Computed properties of BaLaFeAsO6 (Cm)

This crystal was modelled from BaLaFeBiO6 (Cm) by replacing Bi by As.

How was it computed?
VASP relaxed the cell in r2SCAN, with PBE PAW potentials (O, Fe, As, Ba_sv_GW, La), a 520 eV cutoff, Gaussian smearing of 0.1 eV. That geometry also served for the hybrid HSE06 (VASP). A copy was also relaxed with PBEsol (VASP).

Computing times, on virtual CPUs of a shared Intel Xeon server
Method | k-points | One run
r2SCAN (VASP) | 7×7×6 | not given
PBEsol (VASP) | 7×7×6 | not given
HSE06 (VASP) | 4×4×4 | not given
PBEsol+DMFT (w2dynamics) | 8×8×8 | 13 min on 8 CPUs
One run is the wall time to compute the 10-atom cell from scratch, at fixed geometry with those k-points, plus any analysis of its bands, orbitals and charges, which differs between methods. DMFT's k-points and times are for primitive cells, which can have fewer atoms, and one run covers its bands and all the iterations of its loop.

The spins were started parallel, and another order may lie lower.

Where are the atoms?
{"space_group": "Cm (No. 8)", "abc_angstrom": [9.662, 5.595, 5.541], "angles": [90, 124.73, 90], "sites": [["O", "2a", 0.4791, 0, 0.0441], ["O", "2a", 0.0181, 0, 0.4906], ["O", "4b", 0.2248, 0.2448, 0.9532], ["O", "4b", 0.2755, 0.2257, 0.5319], ["Fe", "2a", 0.7466, 0, 0.2541], ["Ba", "2a", 0.9971, 0, 0.0005], ["La", "2a", 0.5001, 0, 0.5115], ["As", "2a", 0.2479, 0, 0.7516]]}

What is known of its stability?
At 0 K, the machine-learned potential SevenNet-0 finds it unstable, with imaginary vibration at the zone centre (down to 34i cm⁻¹).

What does the calculation predict?
Property | r2SCAN | HSE06 | PBEsol
Band gap (eV) | 0.40 | 2.12 | 0.00
Formation energy (eV/atom) | −2.433 | n/a | −2.233
Spin moment per atom (μB) | 0.40 | 0.40 | 0.41
Volume per atom (Å³) | 12.31 | n/a | 12.23

In r2SCAN the valence edge is mainly Fe d; the conduction edge is mainly As s, O p and Fe s. VdW-DF2 in the program VASP has no result, as its relaxation didn't settle in 14 steps. Dynamical mean-field theory (PBEsol+DMFT in w2dynamics; U = 7.2 eV and J = 0.82 eV on Fe d; a static U of 2 eV on As p and 8 eV on O p; no 4f states) describes the paramagnet at 600 K. Such results depend on U and J, and a gap is typically 0.6 eV off. The paramagnet is an insulator, whose states are 92% Fe d just below the gap and 11% just above. It has a gap of about 1.4 eV and unscreened d moments of up to 3.8 μB.